Computed properties of FeC4N6 (P42/mnm)

FeC4N6 was derived from MnC4N6 (P42/mnm) by replacing Mn by Fe.

The geometry is from PBEsol (VASP, 520 eV cutoff) under symmetry constraints. Single-point runs followed with the hybrid HSE06 (VASP). Values from the machine-learned potential PET-OMat-S+D3(BJ) follow a separate relaxation.

Computing times, on virtual CPUs of a shared Intel Xeon server
Method | k-points | One run
PBEsol (VASP) | 3×3×3 | 2.7 min on 1 CPU
r2SCAN (VASP) | 3×3×3 | 3.5 min on 2 CPUs
SCAN+rVV10 (VASP) | 3×3×3 | 7.2 min on 2 CPUs
DD-RSH-CAM (VASP) | 2×2×2 | 4.8 min on 8 CPUs
HSE06 (VASP) | 2×2×2 | 3 min on 8 CPUs
PET-OMat-S+D3(BJ) | n/a | under 1 s on 1 CPU
One run is the wall time to compute the 22-atom cell from scratch, at fixed geometry with those k-points, plus any analysis of its bands, orbitals and charges, which differs between methods. One run of DD-RSH-CAM (VASP) leaves out the run for its permittivity.

The properties listed below are for a state with no moment on Fe. The formation energy's elemental references include diamond-cubic C.

Band gap (eV): PBEsol gives 0.78, HSE06 gives 3.43
Formation energy (eV/atom): PBEsol gives 0.265, PET-OMat-S+D3(BJ) gives 0.216
Volume per atom (Å³): PBEsol gives 13.28, PET-OMat-S+D3(BJ) gives 13.18
Bulk modulus (GPa): PBEsol gives 72, PET-OMat-S+D3(BJ) gives 71
Harmonic-mean electron mass (m_e): PBEsol gives 1.509
Harmonic-mean hole mass (m_e): PBEsol gives 1.26

In PBEsol the gap is indirect; the valence edge is mainly Fe d; the conduction edge is mainly Fe d. SCAN+rVV10 in the program VASP disagrees on the harmonic-mean electron mass, giving 5.210 m_e. The hybrid DD-RSH-CAM in the program VASP disagrees on the band gap, giving 5.59 eV. PBEsol+DMFT in the program w2dynamics has no result, as its Monte Carlo chains stayed in different states.

At 0 K, PBEsol finds no imaginary vibration at the zone centre. In PBEsol it is unstable against its elements.

The crystal is tetragonal, P42/mnm (No. 136), with a = 6.475 Å, c = 6.969 Å. Its sites are C 8j (0.294, 0.294, 0.161); N 4f (0.218, 0.218, 0), 8j (0.360, 0.360, 0.304); Fe 2a (0, 0, 0).